Relaxed structures: YNbO4

In YNbO4, every Y atom was replaced by Sc, La or Lu. Each began in the structure of YNbO4, and the atoms and the lattice relaxed within its symmetry.

LaNbO4 (P2/c), held on the lattice of YNbO4, relaxed in PBEsol:
{"group": "P2/c", "cell": {"a": 5.09, "b": 5.396, "c": 5.283, "beta": 96.1}, "sites": [["La", "2f", 0.5, 0.2608, 0.25], ["Nb", "2e", 0, 0.1967, 0.75], ["O", "4g", 0.2304, 0.0553, 0.5192], ["O", "4g", 0.2331, 0.4247, 0.9029]]}

LaNbO4 (P2/c), held on the lattice of YNbO4, relaxed in r2SCAN:
{"group": "P2/c", "cell": {"a": 5.107, "b": 5.431, "c": 5.311, "beta": 95.7}, "sites": [["La", "2f", 0.5, 0.2608, 0.25], ["Nb", "2e", 0, 0.1982, 0.75], ["O", "4g", 0.2298, 0.0563, 0.5206], ["O", "4g", 0.2321, 0.4228, 0.9027]]}
